Relaxed structures: Ta6CN2

One point defect at a time was put into Ta6CN2: N vacancy (site 1 of 2); O interstitial. The perfect cell has 27 atoms. Its lattice was held, and the atoms relaxed.

Ta6CN2 (P312), relaxed in r2SCAN (VASP):
{"group": "P312", "cell": {"a": 5.331, "c": 4.923}, "sites": [["C", "1b", 0, 0, 0.5], ["N", "1c", "1/3", "2/3", 0], ["N", "1f", "2/3", "1/3", 0.5], ["Ta", "6l", 0.3339, 0.0035, 0.7547]]}

A neutral N vacancy (site 1 of 2) in Ta6CN2 (P312), 27-atom cell, relaxed in r2SCAN (VASP):
{"group": "R32", "cell": {"a": 9.234, "c": 14.77}, "sites": [["C", "9e", 0, 0.3349, 0.5], ["N", "6c", 0, 0, 0.1653], ["N", "9d", 0, 0.6661, 0], ["Ta", "18f", 0.1084, 0.222, 0.0811], ["Ta", "18f", 0.1101, 0.8888, 0.7499], ["Ta", "18f", 0.1101, 0.2232, 0.4158]]}

A neutral N vacancy (site 1 of 2) in Ta6CN2 (P312), 27-atom cell, relaxed in PBE (VASP):
{"group": "R32", "cell": {"a": 9.263, "c": 14.837}, "sites": [["C", "9e", 0, 0.3345, 0.5], ["N", "6c", 0, 0, 0.1654], ["N", "9d", 0, 0.6662, 0], ["Ta", "18f", 0.1088, 0.2222, 0.0814], ["Ta", "18f", 0.1101, 0.2231, 0.4158], ["Ta", "18f", 0.1102, 0.8886, 0.7501]]}

A neutral O interstitial in Ta6CN2 (P312), 27-atom cell, relaxed in r2SCAN (VASP):
{"group": "R32", "cell": {"a": 9.234, "c": 14.77}, "sites": [["C", "9d", 0, 0.6696, 0], ["N", "3b", 0, 0, 0.5], ["N", "6c", 0, 0, 0.1707], ["N", "9d", 0, 0.3302, 0], ["O", "3a", 0, 0, 0], ["Ta", "18f", 0.106, 0.553, 0.5779], ["Ta", "18f", 0.1076, 0.5536, 0.9158], ["Ta", "18f", 0.1108, 0.2218, 0.5822]]}

A neutral O interstitial in Ta6CN2 (P312), 27-atom cell, relaxed in PBE (VASP):
{"group": "R32", "cell": {"a": 9.263, "c": 14.837}, "sites": [["C", "9d", 0, 0.6689, 0], ["N", "3b", 0, 0, 0.5], ["N", "6c", 0, 0, 0.1704], ["N", "9d", 0, 0.3309, 0], ["O", "3a", 0, 0, 0], ["Ta", "18f", 0.1063, 0.5531, 0.5785], ["Ta", "18f", 0.1077, 0.5538, 0.9158], ["Ta", "18f", 0.1108, 0.2217, 0.5823]]}
